Relaxed structures: Bi3Sb2Te2

Films of Bi3Sb2Te2 were cut with (100) or (110) faces. Each has the bulk's composition, and bare surfaces. Indices refer to the conventional cell of the ordered crystal (C2/m). The in-plane lattice was held at the bulk's, and all atoms relaxed.

The (110) surface of Bi3Sb2Te2 (C2/m), 8.5 Å film, relaxed in r2SCAN (VASP):
14
Lattice="7.5399 -0.0701 0 -2.6526 7.7525 0 0 0 20.289" pbc="T T F"
Te -1.66 6.691 6.338
Bi 0.826 5.608 7.17
Sb 3.419 2.139 7.356
Bi 0.584 1.444 7.846
Sb 4.639 0.023 8.788
Bi 4.23 4.601 8.915
Te -0.517 4.076 9.687
Te 0.479 0.017 10.602
Bi 0.62 7.175 11.374
Sb 2.863 4 11.501
Bi -0.622 2.649 12.443
Sb 4.083 1.884 12.933
Bi 4.023 6.168 13.119
Te -1.03 5.155 13.951

The (110) surface of Bi3Sb2Te2 (C2/m), 8.5 Å film, relaxed in PBEsol (VASP):
14
Lattice="7.3788 -0.0001 0 -2.5262 7.5291 0 0 0 20.289" pbc="T T F"
Te -1.652 6.397 6.474
Bi 0.943 5.406 7.199
Sb 3.31 2.171 7.334
Bi 0.483 1.465 7.895
Sb 4.601 0.082 8.792
Bi 4.145 4.631 8.883
Te -0.405 4 9.702
Te -2.122 7.517 10.587
Bi 0.707 6.886 11.406
Sb 2.778 3.905 11.497
Bi -0.483 2.522 12.394
Sb 4.068 1.817 12.955
Bi 3.909 6.11 13.09
Te -0.874 5.12 13.815
